Relaxed structures: TiSi

One point defect at a time was put into TiSi: Si vacancy; O interstitial. The perfect cell has 24 atoms. Its lattice was held, and the atoms relaxed.

TiSi (Cmcm), relaxed in r2SCAN:
{"group": "Cmcm", "cell": {"a": 3.51, "b": 9.36, "c": 3.592}, "sites": [["Si", "4c", 0, 0.4171, 0.25], ["Ti", "4c", 0, 0.1441, 0.25]]}

TiSi (Cmcm), relaxed in PBEsol:
{"group": "Cmcm", "cell": {"a": 3.477, "b": 9.323, "c": 3.581}, "sites": [["Si", "4c", 0, 0.4165, 0.25], ["Ti", "4c", 0, 0.1443, 0.25]]}

A neutral Si vacancy in TiSi (Cmcm), 24-atom cell, relaxed in r2SCAN:
{"group": "Imm2", "cell": {"a": 7.184, "b": 10.531, "c": 9.36}, "sites": [["Si", "2b", 0, 0.5, 0.795], ["Si", "4c", 0.2358, 0, 0.4464], ["Si", "4d", 0, 0.1651, 0.7934], ["Si", "4d", 0, 0.3292, 0.293], ["Si", "8e", 0.2489, 0.1653, 0.9586], ["Ti", "2a", 0, 0, 0.0209], ["Ti", "2b", 0, 0.5, 0.5215], ["Ti", "4c", 0.2475, 0.5, 0.2294], ["Ti", "4d", 0, 0.1699, 0.5229], ["Ti", "4d", 0, 0.3359, 0.0192], ["Ti", "8e", 0.2449, 0.3326, 0.732]]}

A neutral Si vacancy in TiSi (Cmcm), 24-atom cell, relaxed in PBEsol:
{"group": "Imm2", "cell": {"a": 7.161, "b": 10.43, "c": 9.323}, "sites": [["Si", "2a", 0, 0, 0.9555], ["Si", "4c", 0.2344, 0.5, 0.3036], ["Si", "4d", 0, 0.1703, 0.4575], ["Si", "4d", 0, 0.3346, 0.9572], ["Si", "8e", 0.2488, 0.3347, 0.7908], ["Ti", "2a", 0, 0, 0.2283], ["Ti", "2b", 0, 0.5, 0.7269], ["Ti", "4c", 0.2477, 0, 0.5213], ["Ti", "4d", 0, 0.1637, 0.7306], ["Ti", "4d", 0, 0.3301, 0.227], ["Ti", "8e", 0.2462, 0.167, 0.0183]]}

A neutral O interstitial in TiSi (Cmcm), 24-atom cell, relaxed in r2SCAN:
{"group": "Imm2", "cell": {"a": 7.184, "b": 10.531, "c": 9.36}, "sites": [["O", "2a", 0, 0, 0.8668], ["Si", "2a", 0, 0, 0.2114], ["Si", "2b", 0, 0.5, 0.7203], ["Si", "4c", 0.2394, 0.5, 0.5572], ["Si", "4d", 0, 0.1756, 0.6928], ["Si", "4d", 0, 0.3338, 0.2079], ["Si", "8e", 0.247, 0.3315, 0.0386], ["Ti", "2a", 0, 0, 0.4829], ["Ti", "2b", 0, 0.5, 0.9863], ["Ti", "4c", 0.2489, 0.5, 0.2702], ["Ti", "4d", 0, 0.1637, 0.9784], ["Ti", "4d", 0, 0.3355, 0.4789], ["Ti", "8e", 0.2494, 0.1691, 0.2693]]}

A neutral O interstitial in TiSi (Cmcm), 24-atom cell, relaxed in PBEsol:
{"group": "Imm2", "cell": {"a": 7.161, "b": 10.43, "c": 9.323}, "sites": [["O", "2b", 0, 0.5, 0.386], ["Si", "2a", 0, 0, 0.5297], ["Si", "2b", 0, 0.5, 0.0381], ["Si", "4c", 0.2401, 0, 0.6943], ["Si", "4d", 0, 0.1668, 0.0415], ["Si", "4d", 0, 0.3253, 0.5554], ["Si", "8e", 0.2473, 0.1686, 0.2116], ["Ti", "2a", 0, 0, 0.2636], ["Ti", "2b", 0, 0.5, 0.7671], ["Ti", "4c", 0.2473, 0, 0.9792], ["Ti", "4d", 0, 0.1648, 0.7712], ["Ti", "4d", 0, 0.3367, 0.2717], ["Ti", "8e", 0.2497, 0.3313, 0.9805]]}
